Crystal record: Mg2Y2Cu (Ibam)

The starting structure is a calculated one from the Alexandria database (agm003205168).

Method
r2SCAN: meta-GGA DFT (our DFT code), gave the structure
HSE06: hybrid DFT (our DFT code), at the r2SCAN geometry
PBEsol: plane-wave DFT (our DFT code), relaxed for itself
PET-OMat-S: machine-learned potential, relaxed for itself

Computing times, on virtual CPUs of a shared AMD EPYC server
Method | k-points | One run
r2SCAN (our DFT code) | 6×6×6 | 71 s on 1 CPU
r2SCAN (VASP) | 6×6×6 | not given
PBEsol (our DFT code) | 6×6×6 | 71 s on 1 CPU
r2SCAN (our DFT code, second run) | 6×6×6 | 64 s on 1 CPU
HSE06 (our DFT code) | 6×6×6 | 59 s on 8 CPUs
PET-OMat-S | n/a | under 1 s on 1 CPU
One run is the wall time to compute the 10-atom cell from scratch, at fixed geometry with those k-points, plus any analysis of its bands, orbitals and charges, which differs between methods.

HSE06 tends to make a metal's bands too wide and its moments too large, so a GGA is often nearer to measurement. The density of states is a broadened average over interpolated bands, and can be 20% or more from the value at the Fermi level itself.

Structure
data_Mg2Y2Cu
_symmetry_space_group_name_H-M 'Ibam'
_symmetry_Int_Tables_number 72
_cell_length_a 6.428
_cell_length_b 13.638
_cell_length_c 5.515
_cell_angle_alpha 90
_cell_angle_beta 90
_cell_angle_gamma 90
loop_
_atom_site_label
_atom_site_fract_x
_atom_site_fract_y
_atom_site_fract_z
Mg1 0.3359 0.077 0
Cu1 0 0 0.25
Y1 0.3263 0.3267 0

Stability
At 0 K, PBEsol finds no imaginary vibration at the zone centre.

Properties
Formation energy (eV/atom): r2SCAN gives −0.108, PBEsol gives −0.098, PET-OMat-S gives −0.109
Volume per atom (Å³): r2SCAN gives 24.17, PBEsol gives 23.32, PET-OMat-S gives 24.12
Bulk modulus (GPa): PBEsol gives 49, PET-OMat-S gives 43
Density of states at E_F (states/eV per atom): r2SCAN gives 0.73, HSE06 gives 0.58, PBEsol gives 0.80
Shear modulus (GPa): PBEsol gives 21, PET-OMat-S gives 16
Debye temperature from elasticity (K): PBEsol gives 265, PET-OMat-S gives 233
Highest phonon at Γ (cm⁻¹): PBEsol gives 262, PET-OMat-S gives 249

It has no band gap in r2SCAN, and the states at the Fermi level are mainly Y d. It has none in HSE06 either.